Relaxed structures: SrO

In SrO, a fraction x of the Sr atoms was replaced by Ca. Every composition used one cell of 8 atoms with 4 of these sites, and the atoms and the lattice relaxed.

SrO (Fm-3m), relaxed in TPSS (VASP):
{"group": "Fm-3m", "cell": {"a": 5.182}, "sites": [["O", "4a", 0, 0, 0], ["Sr", "4b", 0, 0, 0.5]]}

Sr3CaO4 (Pm-3m), relaxed in TPSS (VASP):
{"group": "Pm-3m", "cell": {"a": 5.103}, "sites": [["Ca", "1b", 0.5, 0.5, 0.5], ["O", "1a", 0, 0, 0], ["O", "3c", 0, 0.5, 0.5], ["Sr", "3d", 0, 0, 0.5]]}

SrCaO2 (P4/mmm), relaxed in LDA (Quantum ESPRESSO):
{"group": "P4/mmm", "cell": {"a": 3.472, "c": 4.905}, "sites": [["Ca", "1b", 0, 0, 0.5], ["O", "1a", 0, 0, 0], ["O", "1d", 0.5, 0.5, 0.5], ["Sr", "1c", 0.5, 0.5, 0]]}

SrCaO2 (P4/mmm), relaxed in TPSS (VASP):
{"group": "P4/mmm", "cell": {"a": 3.549, "c": 5.013}, "sites": [["Ca", "1b", 0, 0, 0.5], ["O", "1a", 0, 0, 0], ["O", "1d", 0.5, 0.5, 0.5], ["Sr", "1c", 0.5, 0.5, 0]]}

SrCa3O4 (Pm-3m), relaxed in TPSS (VASP):
{"group": "Pm-3m", "cell": {"a": 4.921}, "sites": [["Ca", "3c", 0, 0.5, 0.5], ["O", "1b", 0.5, 0.5, 0.5], ["O", "3d", 0, 0, 0.5], ["Sr", "1a", 0, 0, 0]]}

SrCa3O4 (Pm-3m), relaxed in LDA (SIESTA):
{"group": "Pm-3m", "cell": {"a": 4.823}, "sites": [["Ca", "3c", 0, 0.5, 0.5], ["O", "1b", 0.5, 0.5, 0.5], ["O", "3d", 0, 0, 0.5], ["Sr", "1a", 0, 0, 0]]}

CaO (Fm-3m), relaxed in TPSS (VASP):
{"group": "Fm-3m", "cell": {"a": 4.812}, "sites": [["Ca", "4b", 0, 0, 0.5], ["O", "4a", 0, 0, 0]]}
